Relaxed structures: Sn2Ge2Se3Te

In Sn2Ge2Se3Te, one Se atom in 12 (site 4 of 6) was replaced by I or Bi. All runs used one cell of 32 atoms, in which the atoms and the lattice relaxed.

I substituting for Se (site 4 of 6) in Sn2Ge2Se3Te (Pm), 1 in 12, relaxed in r2SCAN+rVV10:
32
Lattice="0 8.1277 0 -9.3011 0 0.009 -0.0105 -4.0639 11.3994" pbc="T T T"
Ge -3.493 6.096 0.594
Ge -8.761 2.032 1.268
Ge -3.936 2.032 1.369
Ge -8.746 6.096 1.354
Se -7.128 -0.006 1.632
Se -2.227 0.11 1.583
Se -2.227 3.954 1.583
Se -7.128 4.07 1.632
I -4.569 6.096 3.842
Se -4.637 2.032 3.878
Te -0.034 2.032 4.031
Ge -1.948 0.02 4.118
Ge -1.948 4.044 4.118
Te -0.114 6.096 4.062
Sn -6.603 0.164 4.324
Sn -6.603 3.9 4.324
Sn -2.726 2.032 6.944
Sn -2.638 -2.032 7.08
Sn -7.535 -2.032 7.16
Sn -7.519 2.032 7.236
Te -4.73 -0.002 7.452
Se -0.08 0.009 7.547
Te -4.73 4.066 7.452
Se -0.08 4.055 7.547
Se -2.199 -2.032 9.801
Se -2.104 2.032 9.825
Se -7.134 -2.032 9.917
Se -7.154 2.032 9.946
Ge -0.49 -0.099 10.069
Ge -0.49 4.163 10.069
Sn -5.338 0.016 10.379
Sn -5.338 4.048 10.379

I substituting for Se (site 4 of 6) in Sn2Ge2Se3Te (Pm), 1 in 12, relaxed in rVV10:
32
Lattice="0 8.4004 0 -9.3634 0 0.0268 -0.0321 -4.2002 11.6788" pbc="T T T"
Ge -3.478 6.3 0.672
Ge -8.802 2.1 1.362
Ge -3.907 2.1 1.407
Ge -8.776 6.3 1.453
Se -2.161 0.106 1.604
Se -2.161 4.095 1.604
Se -7.13 0.002 1.679
Se -7.13 4.199 1.679
I -4.545 6.3 3.942
Se -4.583 2.1 3.999
Ge -1.949 0.011 4.202
Te -9.372 2.1 4.211
Ge -1.949 4.189 4.202
Te -0.067 6.3 4.214
Sn -6.601 0.177 4.42
Sn -6.601 4.023 4.42
Sn -2.801 2.1 7.12
Sn -2.708 -2.1 7.291
Sn -7.642 -2.1 7.376
Sn -7.635 2.1 7.455
Te -4.84 -0.001 7.611
Te -4.84 4.201 7.611
Se -0.172 0.005 7.688
Se -0.172 4.196 7.688
Se -2.304 -2.1 10.073
Se -2.173 2.1 10.063
Se -7.253 -2.1 10.205
Se -7.283 2.1 10.232
Ge -0.541 -0.096 10.27
Ge -0.541 4.297 10.27
Sn -5.424 0.022 10.619
Sn -5.424 4.178 10.619

Bi substituting for Se (site 4 of 6) in Sn2Ge2Se3Te (Pm), 1 in 12, relaxed in r2SCAN+rVV10:
32
Lattice="0 8.0541 0 -9.3859 0 0.0323 -0.0415 -4.0271 11.3698" pbc="T T T"
Ge -8.835 2.014 1.301
Ge -4.035 2.014 1.349
Ge -8.79 6.041 1.293
Ge -3.994 6.041 1.273
Se -2.369 0.015 1.538
Se -2.369 4.012 1.538
Se -7.188 0.01 1.639
Se -7.188 4.017 1.639
Se -4.641 2.014 3.845
Ge -1.995 -0.015 4.04
Te -0.112 2.014 3.991
Ge -1.995 4.042 4.04
Bi -4.509 6.041 4.02
Te -0.121 6.041 3.983
Sn -6.529 0.095 4.331
Sn -6.529 3.932 4.331
Sn -2.689 2.014 6.986
Sn -2.661 -2.014 7.089
Sn -7.581 2.014 7.145
Sn -7.582 -2.014 7.174
Te -4.752 0.001 7.446
Te -4.752 4.026 7.446
Se -0.059 -0.004 7.467
Se -0.059 4.031 7.467
Se -2.199 2.014 9.697
Se -2.204 -2.014 9.785
Se -7.195 -2.014 9.891
Se -7.219 2.014 9.899
Ge -0.553 0.011 9.972
Ge -0.553 4.016 9.972
Sn -5.404 0.026 10.391
Sn -5.404 4.001 10.391

Bi substituting for Se (site 4 of 6) in Sn2Ge2Se3Te (Pm), 1 in 12, relaxed in rVV10:
32
Lattice="0 8.3617 0 -9.2585 0 0.0494 -0.0602 -4.1809 11.8094" pbc="T T T"
Ge -3.902 6.271 1.406
Ge -8.665 2.09 1.461
Ge -3.95 2.09 1.458
Ge -8.62 6.271 1.455
Se -2.226 0.021 1.557
Se -2.226 4.16 1.557
Se -6.976 0.013 1.682
Se -6.976 4.168 1.682
Se -4.443 2.09 4.044
Ge -1.921 -0.018 4.116
Ge -1.921 4.199 4.116
Te -9.26 2.09 4.302
Te -9.267 6.271 4.256
Bi -4.352 6.271 4.263
Sn -6.404 0.118 4.451
Sn -6.404 4.063 4.451
Sn -2.682 2.09 7.294
Sn -2.709 -2.09 7.402
Sn -7.533 -2.09 7.534
Sn -7.558 2.09 7.547
Te -4.827 0.016 7.654
Se -0.202 -0.014 7.724
Te -4.827 4.165 7.654
Se -0.202 4.195 7.724
Se -2.336 2.09 10.091
Se -2.34 -2.09 10.192
Se -7.2 -2.09 10.316
Ge -0.643 0.008 10.308
Se -7.226 2.09 10.346
Ge -0.643 4.173 10.308
Sn -5.331 0.021 10.696
Sn -5.331 4.16 10.696
